Relaxed structures: ZnInGaSe2STe

In ZnInGaSe2STe, every In atom was replaced by Al, Y or Lu. Each began in the structure of ZnInGaSe2STe, and the atoms and the lattice relaxed within its symmetry.

ZnInGaSe2STe (P1), relaxed in PBEsol (our DFT code):
7
Lattice="5.7815 -0.0472 0.0365 -0.1735 5.7239 -0.0068 -2.6991 -2.7857 5.4996" pbc="T T T"
In 2.702 2.901 0.035
Se 1.283 4.509 1.508
Te 4.204 1.236 1.66
Ga -0.077 3.024 2.853
Se 1.512 1.576 3.997
S -1.364 -1.395 4.073
Zn -2.676 -2.742 5.451

ZnInGaSe2STe (P1), relaxed in HISS (our DFT code):
7
Lattice="5.8401 -0.0476 0.0465 -0.1753 5.773 -0.0035 -2.717 -2.8061 5.5171" pbc="T T T"
In 2.732 2.922 0.039
Se 1.263 4.484 1.479
Te 4.277 1.309 1.649
Ga -0.071 3.051 2.871
S -1.307 -1.431 4.122
Se 1.479 1.625 4.052
Zn 3.142 -2.808 5.512

ZnInGaSe2STe (P1), relaxed in HSE06 (our DFT code):
7
Lattice="5.875 -0.0469 0.0471 -0.1754 5.8114 -0.004 -2.7334 -2.8256 5.5533" pbc="T T T"
In 2.749 2.942 0.039
Se 1.276 4.52 1.494
Te 4.3 1.313 1.664
Ga -0.07 3.07 2.889
S -1.322 -1.437 4.145
Se 1.494 1.631 4.073
Zn 3.16 -2.828 5.549

ZnInGaSe2STe (P1), relaxed in optB88-vdW (SIESTA):
7
Lattice="5.8536 -0.0362 0.0229 -0.1641 5.7982 -0.01 -2.7521 -2.8308 5.6075" pbc="T T T"
In 2.74 2.938 0.027
Se 1.332 4.588 1.556
Te 4.247 1.239 1.683
Ga -0.083 3.064 2.901
S -1.437 -1.392 4.127
Se 1.54 1.575 4.062
Zn -2.714 -2.787 5.556

ZnAlGaSe2STe (P1), relaxed in r2SCAN (our DFT code):
7
Lattice="5.696 -0.0226 0.0401 -0.1476 5.6 -0.0189 -2.6674 -2.7483 5.5026" pbc="T T T"
Se 1.358 4.299 1.41
Te 4.08 1.339 1.575
Ga -0.046 2.951 2.846
Se 1.407 1.455 4.098
S -1.252 -1.297 4.169
Zn -2.642 -2.702 5.472
Al -0.021 0.101 5.489

ZnAlGaSe2STe (P1), relaxed in HISS (our DFT code):
7
Lattice="5.6887 -0.0283 0.0463 -0.1531 5.5832 -0.0176 -2.655 -2.7359 5.4752" pbc="T T T"
Se 1.345 4.273 1.4
Te 4.076 1.344 1.574
Ga -0.045 2.942 2.836
Se 1.395 1.458 4.081
S -1.225 -1.297 4.154
Zn -2.633 -2.691 5.443
Al -0.011 0.1 5.468

ZnAlGaSe2STe (P1), relaxed in HSE06 (our DFT code):
7
Lattice="5.7194 -0.028 0.0469 -0.1534 5.6119 -0.0188 -2.6692 -2.7513 5.5076" pbc="T T T"
Se 1.361 4.3 1.41
Te 4.09 1.347 1.585
Ga -0.045 2.956 2.851
Se 1.407 1.456 4.102
S -1.236 -1.296 4.176
Zn -2.648 -2.706 5.477
Al -0.011 0.1 5.5

ZnAlGaSe2STe (P1), relaxed in optB88-vdW (SIESTA):
7
Lattice="5.6999 -0.0096 0.0237 -0.1348 5.6064 -0.0199 -2.6921 -2.7589 5.5767" pbc="T T T"
Se 1.419 4.355 1.461
Te 4.049 1.298 1.601
Ga -0.054 2.956 2.876
Se 1.44 1.41 4.126
S -1.337 -1.25 4.184
Zn -2.653 -2.711 5.538
Al -0.04 0.095 5.561

ZnYGaSe2STe (P1), relaxed in r2SCAN (our DFT code) (doubtful: it relaxed to a cell whose proportions differ from the given one's by over 8%):
7
Lattice="6.3008 0.2498 -0.0654 0.1134 6.5907 0.0907 -3.1824 -3.2552 4.6795" pbc="T T T"
Zn 0.058 0.056 0.017
Te 4.827 1.905 1.375
Se 1.526 5.108 1.455
Ga 0.062 3.495 2.481
S -1.598 -1.868 3.54
Se 1.681 2.131 3.616
Y -0.314 0.319 4.233

ZnLuGaSe2STe (P1), relaxed in r2SCAN (our DFT code):
7
Lattice="6.1826 0.2357 -0.0967 0.1062 6.4646 0.1254 -3.149 -3.1643 4.7677" pbc="T T T"
Zn 0.058 0.078 0.022
Te 4.687 1.855 1.389
Se 1.534 4.995 1.465
Ga 0.039 3.444 2.533
S -1.58 -1.77 3.585
Se 1.621 2.065 3.697
Lu -0.344 0.342 4.37

ZnLuGaSe2STe (P1), relaxed in HISS (our DFT code):
7
Lattice="6.151 0.1868 -0.0867 0.0555 6.4459 0.1315 -3.1007 -3.1283 4.8422" pbc="T T T"
Zn 0.05 0.079 0.023
Te 4.669 1.808 1.428
Se 1.468 4.975 1.473
Ga 0.011 3.447 2.579
S -1.542 -1.763 3.624
Se 1.586 2.076 3.733
Lu -0.311 0.318 4.513

ZnLuGaSe2STe (P1), relaxed in HSE06 (our DFT code):
7
Lattice="6.1912 0.2022 -0.0942 0.0714 6.4728 0.1375 -3.1342 -3.1442 4.8413" pbc="T T T"
Zn 0.051 0.082 0.023
Te 4.693 1.829 1.426
Se 1.499 4.998 1.481
Ga 0.017 3.458 2.58
S -1.56 -1.76 3.626
Se 1.603 2.074 3.739
Lu -0.33 0.335 4.494

ZnLuGaSe2STe (P1), relaxed in optB88-vdW (SIESTA):
7
Lattice="6.1508 0.2058 -0.1211 0.0762 6.4089 0.1101 -3.135 -3.1345 4.8606" pbc="T T T"
Zn 0.064 0.071 0.016
Te 4.586 1.756 1.391
Se 1.576 5.027 1.532
Ga 0.013 3.416 2.541
S -1.637 -1.7 3.588
Se 1.634 1.948 3.67
Lu -0.358 0.33 4.535

ZnYGaSe2STe (P1), held on the lattice of ZnInGaSe2STe, relaxed in PBEsol (our DFT code):
7
Lattice="5.7815 -0.0473 0.0365 -0.1736 5.7238 -0.0068 -2.699 -2.7856 5.4996" pbc="T T T"
Te 4.274 1.242 1.643
Se 1.292 4.614 1.638
Ga -0.039 3.02 2.84
S -1.433 -1.521 4.017
Se 1.574 1.613 3.986
Y -0.126 0.146 5.458
Zn -2.831 2.931 5.489

ZnYGaSe2STe (P1), held on the lattice of ZnInGaSe2STe, relaxed in r2SCAN (our DFT code):
7
Lattice="5.8511 -0.0436 0.0379 -0.1715 5.8002 -0.0045 -2.7326 -2.8225 5.5423" pbc="T T T"
Te 4.354 1.293 1.646
Se 1.265 4.628 1.62
Ga -0.042 3.058 2.865
Se 1.568 1.677 4.036
S -1.407 -1.566 4.081
Zn -2.702 -2.819 5.535
Y -0.107 0.149 5.499

ZnYGaSe2STe (P1), held on the lattice of ZnInGaSe2STe, relaxed in HISS (our DFT code):
7
Lattice="5.8399 -0.0479 0.0461 -0.1756 5.7725 -0.0037 -2.7172 -2.8059 5.5167" pbc="T T T"
Se 1.251 4.599 1.606
Te 4.35 1.279 1.664
Ga -0.043 3.044 2.855
Se 1.56 1.678 4.013
S -1.383 -1.553 4.063
Zn -2.694 -2.798 5.502
Y -0.084 0.142 5.488

ZnYGaSe2STe (P1), held on the lattice of ZnInGaSe2STe, relaxed in HSE06 (our DFT code):
7
Lattice="5.8756 -0.0469 0.0471 -0.1753 5.8113 -0.0041 -2.7338 -2.8257 5.5534" pbc="T T T"
Se 1.263 4.623 1.608
Te 4.368 1.291 1.674
Ga -0.045 3.063 2.873
Se 1.568 1.684 4.042
S -1.386 -1.555 4.099
Zn -2.713 -2.816 5.539
Y -0.078 0.143 5.525

ZnYGaSe2STe (P1), held on the lattice of ZnInGaSe2STe, relaxed in optB88-vdW (SIESTA):
7
Lattice="5.8533 -0.0362 0.023 -0.1642 5.7979 -0.0098 -2.7518 -2.8304 5.608" pbc="T T T"
Te 4.312 1.261 1.657
Se 1.349 4.66 1.659
Ga -0.051 3.064 2.89
S -1.494 -1.498 4.08
Se 1.577 1.609 4.075
Y -0.134 0.131 5.561
Zn -2.852 2.968 5.59
